Relaxed structures: NaO2

Films of NaO2 were cut with (001) or (110) faces. Each has the bulk's composition, and bare surfaces. The in-plane lattice was held at the bulk's, and all atoms relaxed.

NaO2 (Pa-3), relaxed in r2SCAN (VASP):
{"group": "Pa-3", "cell": {"a": 5.382}, "sites": [["Na", "4a", 0, 0, 0], ["O", "8c", 0.0722, 0.5722, 0.9278]]}

NaO2 (Pa-3), relaxed in PBEsol (Quantum ESPRESSO):
{"group": "Pa-3", "cell": {"a": 5.442}, "sites": [["Na", "4a", 0, 0, 0], ["O", "8c", 0.0711, 0.5711, 0.9289]]}

The (001) surface of NaO2 (Pa-3), 10.9 Å film, relaxed in r2SCAN (VASP):
24
Lattice="5.3821 0 0 0 5.3821 0 0 0 21.9139" pbc="T T F"
Na 5.327 2.168 7.475
O 3.112 2.617 7.459
Na 2.746 4.859 7.475
O 4.961 5.308 7.459
O 2.184 1.651 7.612
O 0.507 4.342 7.612
O 2.047 1.052 9.39
O 0.644 3.743 9.39
O 3.007 0.126 9.742
O 5.066 2.817 9.742
Na 5.252 0.459 9.865
Na 2.821 3.151 9.865
Na 2.561 0.459 12.049
Na 0.13 3.151 12.049
O 0.316 0.126 12.172
O 2.375 2.817 12.172
O 4.738 1.052 12.524
O 3.335 3.743 12.524
O 4.875 1.651 14.302
O 3.198 4.342 14.302
Na 2.636 2.168 14.439
Na 0.055 4.859 14.439
O 0.421 2.617 14.455
O 2.27 5.308 14.455

The (001) surface of NaO2 (Pa-3), 10.9 Å film, relaxed in PBEsol (Quantum ESPRESSO):
24
Lattice="5.4418 0 0 0 5.4418 0 0 0 21.9139" pbc="T T F"
O 2.249 2.198 7.347
O 0.471 4.919 7.347
O 4.965 0.414 7.381
Na 0.003 2.671 7.392
O 3.197 3.135 7.381
Na 2.718 5.392 7.392
O 2.234 0.512 9.719
O 4.945 2.318 9.719
O 0.487 3.233 9.719
O 3.217 5.039 9.719
Na 0.006 0.049 9.775
Na 2.715 2.77 9.775
Na 2.727 0.049 12.139
Na 5.436 2.77 12.139
O 4.955 0.512 12.195
O 2.224 2.318 12.195
O 3.208 3.233 12.195
O 0.497 5.039 12.195
O 2.244 0.414 14.533
Na 2.724 2.671 14.522
O 0.477 3.135 14.533
Na 5.439 5.392 14.522
O 4.97 2.198 14.567
O 3.192 4.919 14.567

The (110) surface of NaO2 (Pa-3), 7.7 Å film, relaxed in r2SCAN (VASP):
24
Lattice="5.3821 0 0 0 7.6115 0 0 0 19.8514" pbc="T T F"
O 3.773 1.081 7.509
O 1.608 4.888 7.512
Na 0.529 0.23 7.552
O 2.782 0.178 7.625
O 2.603 3.99 7.639
Na 4.85 4.039 7.575
O 0.219 2.268 8.746
O 5.166 6.083 8.751
O 4.589 1.407 9.114
Na 2.441 2.191 9.082
O 0.792 5.216 9.118
Na 2.942 6.005 9.081
O 1.898 0.496 10.738
O 3.483 4.298 10.734
Na 0.251 3.51 10.77
Na 5.132 7.323 10.77
O 2.475 3.431 11.1
O 2.91 7.246 11.106
O 0.091 1.724 12.227
O 5.294 5.524 12.213
O 1.081 0.822 12.343
Na 3.22 1.673 12.299
O 4.299 4.627 12.34
Na 2.159 5.475 12.277

The (110) surface of NaO2 (Pa-3), 7.7 Å film, relaxed in PBEsol (Quantum ESPRESSO):
24
Lattice="5.4418 0 0 0 7.6959 0 0 0 19.8514" pbc="T T F"
Na 0.546 0.223 7.539
O 3.815 1.053 7.475
Na 4.894 4.074 7.542
O 1.624 4.902 7.478
O 2.824 0.163 7.599
O 2.616 4.011 7.591
O 0.215 2.288 8.735
O 5.229 6.136 8.739
O 4.657 1.43 9.111
Na 2.482 2.212 9.068
O 0.787 5.279 9.119
Na 2.961 6.061 9.071
O 1.936 0.494 10.74
O 3.508 4.341 10.732
Na 0.24 3.559 10.781
Na 5.203 7.408 10.783
O 2.508 3.483 11.112
O 2.936 7.332 11.117
Na 3.267 1.701 12.312
O 0.103 1.761 12.252
Na 2.173 5.546 12.309
O 5.337 5.609 12.26
O 1.094 0.87 12.377
O 4.344 4.717 12.374
